Cr2PSi (P-6m2)

Cr2PSi was modelled from Cr2PAs (P-6m2; itself made from CrAs by substitution) by replacing As by Si.

How was it computed?
PBE: plane-wave DFT (VASP), gave the structure

Computing times, on virtual CPUs of a shared server
Method | k-points | One run
PBE (VASP) | 11×11×6 | 27 s on 1 CPU
r2SCAN+rVV10 (VASP) | 11×11×6 | 88 s on 1 CPU
One run is the wall time to compute the 4-atom cell from scratch, at fixed geometry with those k-points, plus any analysis of its bands, orbitals and charges, which differs between methods.

The cell's proportions changed by 35% as it relaxed. The density of states is a broadened average over interpolated bands, and can be 20% or more from the value at the Fermi level itself. The properties listed below are for a state with no moment on Cr. The formation energy's elemental references include orthorhombic P. The Fermi velocity is from interpolated bands, which at times puts it 10 to 20% too low.

Where are the atoms?
data_Cr2PSi
_symmetry_space_group_name_H-M 'P-6m2'
_symmetry_Int_Tables_number 187
_cell_length_a 2.988
_cell_length_b 2.988
_cell_length_c 6.392
_cell_angle_alpha 90
_cell_angle_beta 90
_cell_angle_gamma 120
loop_
_atom_site_label
_atom_site_fract_x
_atom_site_fract_y
_atom_site_fract_z
P1 0 0 0
Cr1 0.6667 0.3333 0.2368
Si1 0.3333 0.6667 0.5

What does the calculation predict?
Property | PBE
Formation energy (eV/atom) | −0.372
Volume per atom (Å³) | 12.36
Density of states at E_F (states/eV per atom) | 0.55
Mean Fermi velocity (10⁵ m/s) | 2.7

It has no band gap in PBE, and the states at the Fermi level are mainly Cr d. The machine-learned potential MACE-MPA-0 has no result, as it relaxes the parent to another structure.